Orthorhombic Sc4Co4Zn3In from first principles

The starting structure is that of ScCuZn (Amm2), with Cu replaced by Co, and the Zn on one of its sites replaced by In.

Method
VASP relaxed the atoms and the lattice in PBE, with PBE PAW potentials (Sc_sv, Co, Zn, In_d), a 520 eV cutoff, Gaussian smearing of 0.1 eV and 3×6×6 k-points along the computed cell's own vectors. The spins are collinear and spin–orbit coupling is left out, so no moment has an orbital part. An atom's moment is the part within a sphere round it, so the atoms' moments needn't add up to the cell's. In a test, such moments on V to Ni lay typically 0.2 to 0.4 μB from measured ordered moments. In a test, a search of spin orders like the one below ended with antiparallel spins for three in four known antiferromagnets, and with parallel ones for seven in eight ferromagnets.

Computing times, on virtual CPUs of a shared Intel Xeon server
Method | k-points | Work | Runs | Total CPU time
PBE (VASP) | 3×6×6 | 1 cell of 12 atoms, relaxed | 7 | 14 h
A total includes any relaxation, mostly from another method's geometry, and further runs for band edges, spin states, other properties or references, whose cells and meshes can differ.

The PBE formation energy is against the pure elements, each relaxed by the same method, and has no fitted corrections. In a test on known compounds, such values lay typically 0.05 eV per atom from measured enthalpies, and over 0.18 in one case of ten. It doesn't show whether the crystal is stable against other compounds.

Structure
The crystal is orthorhombic (Amm2). Its 12-atom cell in POSCAR format:
Sc4Co4Zn3In
1.0
8.382 0 0
0 2.5116 4.5539
0 -2.5116 4.5539
Sc Co Zn In
4 4 3 1
Direct
0.3183 0.3387 0.3387
0.2108 0.6592 0.6592
0.7892 0.6592 0.6592
0.6817 0.3387 0.3387
0.2659 0.0052 0.0052
0.7341 0.0052 0.0052
0.5 0.8309 0.3333
0.5 0.3333 0.8309
0.5 0.8307 0.8307
0 0.1615 0.6698
0 0.6698 0.1615
0 0.1674 0.1674

Spin moments in μB, in the same order of atoms:
PBE: −0.19 −0.16 −0.16 −0.19 0.85 0.85 1.19 1.19 −0.02 −0.02 −0.02 −0.02

Results
Net spin moment of the 12-atom cell: PBE gives 2.86 μB
Formation energy: PBE gives −0.267 eV/atom
Volume: PBE gives 15.98 Å³ per atom

In PBE the state given has parallel spins, and no gap or one of under 0.1 eV. Its spins started with sizes of 2.5 μB on Co. The crystal was first relaxed from a start with parallel spins, and two other patterns of signs were then tried at that geometry. The first state is the one given. The nearest other had antiparallel spins that cancel, and lay 4 meV per atom of Co above it. So small a difference leaves the true order open. The relaxation kept the symmetry of the atoms and their starting spins. Any distortions of under 0.02 Å were then averaged out.